Relaxed structures: Ga4TeSe2S

One point defect at a time was put into Ga4TeSe2S: Ga-on-Se antisite (site 1 of 2); Ga interstitial. The perfect cell has 32 atoms. Its lattice was held, and the atoms relaxed.

A neutral Ga interstitial in Ga4TeSe2S (P3m1), 32-atom cell, relaxed in PBE+D3(BJ) (GPAW):
{"group": "P3m1", "cell": {"a": 7.634, "c": 15.971}, "sites": [["Ga", "1a", 0, 0, 0.5066], ["Ga", "1b", "1/3", "2/3", 0.6899], ["Ga", "1b", "1/3", "2/3", 0.8428], ["Ga", "1c", "2/3", "1/3", 0.1447], ["Ga", "1c", "2/3", "1/3", 0.2969], ["Ga", "3d", 0.1677, 0.3354, 0.1566], ["Ga", "3d", 0.1698, 0.3395, 0.3103], ["Ga", "3d", 0.3354, 0.1677, 0.8384], ["Ga", "3d", 0.3395, 0.1698, 0.685], ["S", "1b", "1/3", "2/3", 0.0939], ["S", "3d", 0.3273, 0.1636, 0.093], ["Se", "1c", "2/3", "1/3", 0.6075], ["Se", "1c", "2/3", "1/3", 0.912], ["Se", "3d", 0.165, 0.3299, 0.911], ["Se", "3d", 0.1683, 0.3366, 0.6129], ["Te", "1b", "1/3", "2/3", 0.4035], ["Te", "3d", 0.3447, 0.1724, 0.395]]}
